Trigonal KBrF2 from first principles

The starting structure is a calculated one from the Open Quantum Materials Database.

Method
VASP relaxed the cell in HSE06, with PBE PAW potentials (F, K_sv, Br), a 520 eV cutoff, Gaussian smearing of 0.02 eV, 25% exact exchange screened at 0.2 1/Å, and energies, forces and stresses corrected to twice the k-points along each axis by r2SCAN's change. A copy was also relaxed with r2SCAN (VASP) and the machine-learned potential PET-MAD-S 1.6.

Computing times, on virtual CPUs of a shared Intel Xeon server
Method | k-points | One run
HSE06 (VASP) | 4×4×4 | 8.1 min on 1 CPU
r2SCAN (VASP) | 8×8×8 | 4.4 min on 1 CPU
revTPSS (VASP) | 8×8×8 | 5.8 min on 1 CPU
r2SCAN-L (VASP) | 8×8×8 | 2.3 min on 1 CPU
DD-RSH-CAM (VASP) | 5×5×5 | 2.7 min on 8 CPUs
HSE06+BSE (VASP) | 7×7×7 | 10 min on 16 CPUs
PET-MAD-S 1.6 | n/a | under 1 s on 1 CPU
One run is the wall time to compute the 4-atom cell from scratch, at fixed geometry with those k-points, plus any analysis of its bands, orbitals and charges, which differs between methods. One run of DD-RSH-CAM (VASP) leaves out the run for its permittivity. Semilocal runs correct the energies, forces and stresses of HSE06 (VASP) for a coarse k-mesh, and a single run's time leaves them out. The time of a method with +BSE in its name includes its semilocal bands and screening, but not the run whose gap it borrows.

The formation energy's elemental references include the Br2 molecule. The HSE06 k-mesh is coarse, which can put its gap about 0.05 eV off.

Structure
The crystal is trigonal (R-3m). Its primitive cell in JSON:
{"lattice_angstrom": [[2.1584, 3.7385, 0.0], [-2.1584, 3.7385, 0.0], [0.0, -2.4923, 6.089]], "species": ["F", "F", "K", "Br"], "fractional": [[0.3924, 0.3924, 0.1773], [0.6076, 0.6076, 0.8227], [0.0, 0.0, 0.0], [0.5, 0.5, 0.5]]}

Properties
Property | HSE06 | r2SCAN | PET-MAD-S 1.6
Band gap (eV) | 4.36 | 3.05 | n/a
Formation energy (eV/atom) | −1.827 | −1.933 | −1.948
Volume per atom (Å³) | 24.57 | 23.76 | 24.14
Harmonic-mean electron mass (m_e) | n/a | 1.085 | n/a

In HSE06 the gap is indirect; the valence edge is mainly Br p and F p; the conduction edge is mainly Br p and F p. The hybrid DD-RSH-CAM in the program VASP disagrees on the band gap, giving 7.64 eV. Excitons were added by the Bethe-Salpeter equation (HSE06+BSE, in VASP), on PBEsol bands moved rigidly to the gap of HSE06. In tests, such excitons' binding energies lay up to 35% above those of published calculations. The ions are held still. In a polar crystal their screening weakens the real binding, at times severalfold if it is well under 1 eV. HSE06's gap is often 1 to 3 eV too narrow in a wide-gap crystal, and about 1 eV in a thin film, which puts the excitons too low by as much, and an index up to 15% too high. In HSE06+BSE, the lowest direct exciton's binding energy is 3.55 eV and the lowest bright exciton's energy is 3.29 eV. The binding energy counts from the smallest direct gap, and that exciton is dark or weak.

Stability
At 0 K, PBEsol in the program Quantum ESPRESSO finds almost no stiffness against one strain, though local-orbital PBEsol in the program SIESTA finds no imaginary vibration at the zone centre.